W6PtAl (P-4m2)

W6PtAl was derived from Mo6PtAl (P-4m2; itself made from Mo3Al by substitution) by replacing Mo by W.

PBEsol: plane-wave DFT (VASP), gave the structure
PET-OMat-S: machine-learned potential, relaxed for itself

Computing times, on virtual CPUs of a shared server
Method | k-points | One run
PBEsol (VASP) | 7×7×4 | 2.7 min on 6 CPUs
PET-OMat-S | n/a | under 1 s on 1 CPU
One run is the wall time to compute the 16-atom cell from scratch, at fixed geometry with those k-points, plus any analysis of its bands, orbitals and charges, which differs between methods.

The density of states is a broadened average over interpolated bands, and can be 20% or more from the value at the Fermi level itself.

The crystal is tetragonal, P-4m2 (No. 115), with a = 4.974 Å, c = 9.961 Å. Its sites are Al 2g (1/2, 0, 0.123); W 4j (0, 0.248, 0.124), 2f (1/2, 1/2, 0.249), 1b (1/2, 1/2, 0), 4j (0.251, 0, 0.372), 1c (1/2, 1/2, 1/2); Pt 2g (0, 1/2, 0.376).

Property | Method and value
Formation energy (eV/atom) | PBEsol gives −0.036, PET-OMat-S gives −0.014
Volume per atom (Å³) | PBEsol gives 15.40, PET-OMat-S gives 15.87
Bulk modulus (GPa) | PET-OMat-S gives 260
Density of states within 0.4 eV of E_F (states/eV per atom) | PBEsol gives 0.65

It has no band gap in PBEsol, and the states at the Fermi level are mainly W d.

At 0 K, PET-OMat-S finds no imaginary vibration in a supercell of 64 atoms.